Relaxed structures: SnPt3S4Se4

Hydrostatic pressure was applied to SnPt3S4Se4. The atoms and the lattice relaxed at each pressure.

SnPt3S4Se4 (P3m1), relaxed in rev-vdW-DF2 (VASP):
{"group": "P3m1", "cell": {"a": 3.707, "c": 20.883}, "sites": [["Pt", "1a", 0, 0, 0.0097], ["Pt", "1a", 0, 0, 0.2429], ["Pt", "1a", 0, 0, 0.4899], ["S", "1b", "1/3", "2/3", 0.065], ["S", "1b", "1/3", "2/3", 0.8284], ["S", "1c", "2/3", "1/3", 0.6862], ["S", "1c", "2/3", "1/3", 0.9539], ["Se", "1b", "1/3", "2/3", 0.3067], ["Se", "1b", "1/3", "2/3", 0.5541], ["Se", "1c", "2/3", "1/3", 0.1792], ["Se", "1c", "2/3", "1/3", 0.4265], ["Sn", "1a", 0, 0, 0.7576]]}

SnPt3S4Se4 (P3m1), relaxed in SCAN+rVV10 (VASP):
{"group": "P3m1", "cell": {"a": 3.645, "c": 22.124}, "sites": [["Pt", "1a", 0, 0, 0.0082], ["Pt", "1a", 0, 0, 0.2421], ["Pt", "1a", 0, 0, 0.4932], ["S", "1b", "1/3", "2/3", 0.0604], ["S", "1b", "1/3", "2/3", 0.8229], ["S", "1c", "2/3", "1/3", 0.6899], ["S", "1c", "2/3", "1/3", 0.9556], ["Se", "1b", "1/3", "2/3", 0.3018], ["Se", "1b", "1/3", "2/3", 0.5529], ["Se", "1c", "2/3", "1/3", 0.1828], ["Se", "1c", "2/3", "1/3", 0.4338], ["Sn", "1a", 0, 0, 0.7565]]}

SnPt3S4Se4 (P3m1), at 0.5 GPa, relaxed in r2SCAN+D3(BJ) (VASP):
{"group": "P3m1", "cell": {"a": 3.66, "c": 21.414}, "sites": [["Pt", "1a", 0, 0, 0.0079], ["Pt", "1a", 0, 0, 0.2422], ["Pt", "1a", 0, 0, 0.4921], ["S", "1b", "1/3", "2/3", 0.0621], ["S", "1b", "1/3", "2/3", 0.8258], ["S", "1c", "2/3", "1/3", 0.6893], ["S", "1c", "2/3", "1/3", 0.9534], ["Se", "1b", "1/3", "2/3", 0.3044], ["Se", "1b", "1/3", "2/3", 0.5546], ["Se", "1c", "2/3", "1/3", 0.1802], ["Se", "1c", "2/3", "1/3", 0.4302], ["Sn", "1a", 0, 0, 0.7577]]}

SnPt3S4Se4 (P3m1), at 0.5 GPa, relaxed in rev-vdW-DF2 (VASP):
{"group": "P3m1", "cell": {"a": 3.706, "c": 20.575}, "sites": [["Pt", "1a", 0, 0, 0.0093], ["Pt", "1a", 0, 0, 0.2431], ["Pt", "1a", 0, 0, 0.4904], ["S", "1b", "1/3", "2/3", 0.0653], ["S", "1b", "1/3", "2/3", 0.8292], ["S", "1c", "2/3", "1/3", 0.6851], ["S", "1c", "2/3", "1/3", 0.9527], ["Se", "1b", "1/3", "2/3", 0.3076], ["Se", "1b", "1/3", "2/3", 0.5554], ["Se", "1c", "2/3", "1/3", 0.1785], ["Se", "1c", "2/3", "1/3", 0.4261], ["Sn", "1a", 0, 0, 0.7574]]}

SnPt3S4Se4 (P3m1), at 0.5 GPa, relaxed in SCAN+rVV10 (VASP):
{"group": "P3m1", "cell": {"a": 3.644, "c": 21.756}, "sites": [["Pt", "1a", 0, 0, 0.0083], ["Pt", "1a", 0, 0, 0.2432], ["Pt", "1a", 0, 0, 0.4933], ["S", "1b", "1/3", "2/3", 0.0612], ["S", "1b", "1/3", "2/3", 0.8227], ["S", "1c", "2/3", "1/3", 0.6876], ["S", "1c", "2/3", "1/3", 0.955], ["Se", "1b", "1/3", "2/3", 0.3036], ["Se", "1b", "1/3", "2/3", 0.5539], ["Se", "1c", "2/3", "1/3", 0.1829], ["Se", "1c", "2/3", "1/3", 0.4331], ["Sn", "1a", 0, 0, 0.7552]]}

SnPt3S4Se4 (P3m1), at 1 GPa, relaxed in r2SCAN+D3(BJ) (VASP):
{"group": "P3m1", "cell": {"a": 3.66, "c": 21.076}, "sites": [["Pt", "1a", 0, 0, 0.0083], ["Pt", "1a", 0, 0, 0.2424], ["Pt", "1a", 0, 0, 0.4917], ["S", "1b", "1/3", "2/3", 0.0632], ["S", "1b", "1/3", "2/3", 0.8267], ["S", "1c", "2/3", "1/3", 0.6883], ["S", "1c", "2/3", "1/3", 0.9529], ["Se", "1b", "1/3", "2/3", 0.3054], ["Se", "1b", "1/3", "2/3", 0.555], ["Se", "1c", "2/3", "1/3", 0.1795], ["Se", "1c", "2/3", "1/3", 0.4289], ["Sn", "1a", 0, 0, 0.7577]]}

SnPt3S4Se4 (P3m1), at 1 GPa, relaxed in rev-vdW-DF2 (VASP):
{"group": "P3m1", "cell": {"a": 3.705, "c": 20.321}, "sites": [["Pt", "1a", 0, 0, 0.0088], ["Pt", "1a", 0, 0, 0.2431], ["Pt", "1a", 0, 0, 0.4909], ["S", "1b", "1/3", "2/3", 0.0655], ["S", "1b", "1/3", "2/3", 0.8299], ["S", "1c", "2/3", "1/3", 0.6842], ["S", "1c", "2/3", "1/3", 0.9516], ["Se", "1b", "1/3", "2/3", 0.3084], ["Se", "1b", "1/3", "2/3", 0.5566], ["Se", "1c", "2/3", "1/3", 0.1778], ["Se", "1c", "2/3", "1/3", 0.4259], ["Sn", "1a", 0, 0, 0.7574]]}

SnPt3S4Se4 (P3m1), at 1 GPa, relaxed in SCAN+rVV10 (VASP):
{"group": "P3m1", "cell": {"a": 3.643, "c": 21.381}, "sites": [["Pt", "1a", 0, 0, 0.0075], ["Pt", "1a", 0, 0, 0.2427], ["Pt", "1a", 0, 0, 0.493], ["S", "1b", "1/3", "2/3", 0.0613], ["S", "1b", "1/3", "2/3", 0.8253], ["S", "1c", "2/3", "1/3", 0.6882], ["S", "1c", "2/3", "1/3", 0.9532], ["Se", "1b", "1/3", "2/3", 0.3041], ["Se", "1b", "1/3", "2/3", 0.5547], ["Se", "1c", "2/3", "1/3", 0.1814], ["Se", "1c", "2/3", "1/3", 0.4318], ["Sn", "1a", 0, 0, 0.7569]]}

SnPt3S4Se4 (P3m1), at 2 GPa, relaxed in r2SCAN+D3(BJ) (VASP):
{"group": "P3m1", "cell": {"a": 3.658, "c": 20.573}, "sites": [["Pt", "1a", 0, 0, 0.0083], ["Pt", "1a", 0, 0, 0.2427], ["Pt", "1a", 0, 0, 0.4915], ["S", "1b", "1/3", "2/3", 0.0644], ["S", "1b", "1/3", "2/3", 0.8281], ["S", "1c", "2/3", "1/3", 0.6866], ["S", "1c", "2/3", "1/3", 0.9518], ["Se", "1b", "1/3", "2/3", 0.307], ["Se", "1b", "1/3", "2/3", 0.5562], ["Se", "1c", "2/3", "1/3", 0.1784], ["Se", "1c", "2/3", "1/3", 0.4275], ["Sn", "1a", 0, 0, 0.7575]]}

SnPt3S4Se4 (P3m1), at 2 GPa, relaxed in rev-vdW-DF2 (VASP):
{"group": "P3m1", "cell": {"a": 3.702, "c": 19.927}, "sites": [["Pt", "1a", 0, 0, 0.0079], ["Pt", "1a", 0, 0, 0.243], ["Pt", "1a", 0, 0, 0.4919], ["S", "1b", "1/3", "2/3", 0.0656], ["S", "1b", "1/3", "2/3", 0.8311], ["S", "1c", "2/3", "1/3", 0.6828], ["S", "1c", "2/3", "1/3", 0.9497], ["Se", "1b", "1/3", "2/3", 0.3094], ["Se", "1b", "1/3", "2/3", 0.5587], ["Se", "1c", "2/3", "1/3", 0.1766], ["Se", "1c", "2/3", "1/3", 0.4258], ["Sn", "1a", 0, 0, 0.7573]]}

SnPt3S4Se4 (P3m1), at 2 GPa, relaxed in SCAN+rVV10 (VASP):
{"group": "P3m1", "cell": {"a": 3.644, "c": 20.764}, "sites": [["Pt", "1a", 0, 0, 0.0094], ["Pt", "1a", 0, 0, 0.2453], ["Pt", "1a", 0, 0, 0.4921], ["S", "1b", "1/3", "2/3", 0.0645], ["S", "1b", "1/3", "2/3", 0.8237], ["S", "1c", "2/3", "1/3", 0.6827], ["S", "1c", "2/3", "1/3", 0.9537], ["Se", "1b", "1/3", "2/3", 0.308], ["Se", "1b", "1/3", "2/3", 0.5552], ["Se", "1c", "2/3", "1/3", 0.1825], ["Se", "1c", "2/3", "1/3", 0.4296], ["Sn", "1a", 0, 0, 0.7533]]}
